Ni6Cu7Al (Amm2)

The starting structure is that of Cu (P6_3/mmc), with 1/14 of the Cu replaced by Al and 3/7 of the Cu replaced by Ni in one ordered arrangement.

PBEsol: plane-wave DFT, gave the structure
PET-OMat-S: machine-learned potential, relaxed for itself
r2SCAN: meta-GGA DFT, relaxed for itself

Computing times, on virtual CPUs of a shared AMD EPYC server
Method | k-points | One run
PBEsol | 13×8×13 | 2.5 min on 16 CPUs
r2SCAN | 13×8×13 | 2.3 min on 12 CPUs
PET-OMat-S | n/a | under 1 s on 1 CPU
One run is the wall time to compute the 14-atom cell from scratch, at fixed geometry with those k-points, plus any analysis of its bands, orbitals and charges, which differs between methods.

The density of states is a broadened average over interpolated bands, and can be 20% or more from the value at the Fermi level itself. The spins were started parallel, and another order may lie lower.

data_Ni6Cu7Al
_symmetry_space_group_name_H-M 'Amm2'
_symmetry_Int_Tables_number 38
_cell_length_a 4.099
_cell_length_b 2.533
_cell_length_c 29.705
_cell_angle_alpha 90
_cell_angle_beta 90
_cell_angle_gamma 90
loop_
_atom_site_label
_atom_site_fract_x
_atom_site_fract_y
_atom_site_fract_z
Al1 0.5 0 0.4757
Ni1 0.5 0 0.9041
Ni2 0 0 0.8108
Ni3 0.5 0 0.3322
Ni4 0 0 0.667
Ni5 0 0 0.0976
Ni6 0.5 0 0.0462
Cu1 0 0 0.9519
Cu2 0 0 0.3807
Cu3 0 0 0.2387
Cu4 0.5 0 0.7617
Cu5 0.5 0 0.189
Cu6 0.5 0 0.6174
Cu7 0 0 0.5269

Property | Method and value
Formation energy (eV/atom) | PBEsol gives −0.044, PET-OMat-S gives −0.043
Bulk modulus (GPa) | PET-OMat-S gives 167
Density of states within 0.4 eV of E_F (states/eV per atom) | PBEsol gives 0.94, r2SCAN gives 0.79

The force field EAM disagrees on the bulk modulus, giving 105 GPa.

At 0 K, PET-OMat-S finds no imaginary vibration at the zone centre.